Crystal record: MoRh2Ga (I4/mmm)

MoRh2Ga was built from VRh2Ga (I4/mmm) by replacing V by Mo.

The geometry is from r2SCAN (VASP, 500 eV cutoff) under symmetry constraints. Single-point runs followed with TASK (VASP). Values from PBEsol (VASP) and the machine-learned potential MACE-MPA-0 follow a separate relaxation.

Computing times, on virtual CPUs of a shared Intel Xeon server
Method | k-points | One run
r2SCAN (VASP) | 13×13×13 | not given
r2SCAN (GPAW) | 13×13×13 | 3.1 min on 8 CPUs
PBEsol (VASP) | 13×13×13 | not given
TASK (VASP) | 13×13×13 | not given
TPSS (VASP) | 13×13×13 | not given
RPA@PBEsol (VASP) | n/a | not given
MACE-MPA-0 | n/a | under 1 s on 1 CPU
PBEsol+DMFT (w2dynamics) | 16×16×16 | not given
One run is the wall time to compute the 4-atom cell from scratch, at fixed geometry with those k-points, plus any analysis of its bands, orbitals and charges, which differs between methods. The RPA's time for a cell covers about twenty starts of its program, on the primitive cell and several k-meshes, which count as one run. DMFT's k-points and times are for primitive cells, which can have fewer atoms, and one run covers its bands and all the iterations of its loop.

The Fermi velocity is from interpolated bands, which at times puts it 10 to 20% too low. TASK is a meta-GGA for band gaps, whose exchange depends strongly on the kinetic energy density, with LDA correlation. The density of states is a broadened average over interpolated bands, and can be 20% or more from the value at the Fermi level itself.

Property | Method and value
Formation energy (eV/atom) | r2SCAN gives −0.339, PBEsol gives −0.329, MACE-MPA-0 gives −0.330
Volume per atom (Å³) | r2SCAN gives 14.23, PBEsol gives 13.99, MACE-MPA-0 gives 14.43
Bulk modulus (GPa) | MACE-MPA-0 gives 244
Density of states at E_F (states/eV per atom) | r2SCAN gives 0.74, PBEsol gives 0.92, TASK gives 0.66
Mean Fermi velocity (10⁵ m/s) | r2SCAN gives 3.3, PBEsol gives 2.9, TASK gives 3.7

It has no band gap in r2SCAN, and the states at the Fermi level are mainly Mo d and Rh d. Dynamical mean-field theory (PBEsol+DMFT in w2dynamics; U = 3.2 eV and J = 0.53 eV on Mo d; U = 4.5 eV and J = 0.67 eV on Rh d) describes the paramagnet at 600 K. Such results depend on U and J. The paramagnet is a Fermi liquid. It has a mass enhancement of 1.3 and no large unscreened d moment.

At 0 K, MACE-MPA-0 finds it unstable, with imaginary vibration in a supercell of 32 atoms (down to 44i cm⁻¹). The RPA's numerical error is about 5 meV per atom in a crystal with a clear gap and 15 in one without, or at times three times that, so it doesn't resolve smaller differences. In RPA@PBEsol (VASP), at the r2SCAN geometry and so with some strain energy, this crystal's formation energy from the elements is −0.351 eV/atom.

The crystal is tetragonal (I4/mmm). Its primitive cell in POSCAR format:
MoRh2Ga
1.0
-1.9401 1.9401 3.7798
1.9401 -1.9401 3.7798
1.9401 1.9401 -3.7798
Mo Ga Rh
1 1 2
Direct
0 0 0
0.5 0.5 0
0.75 0.25 0.5
0.25 0.75 0.5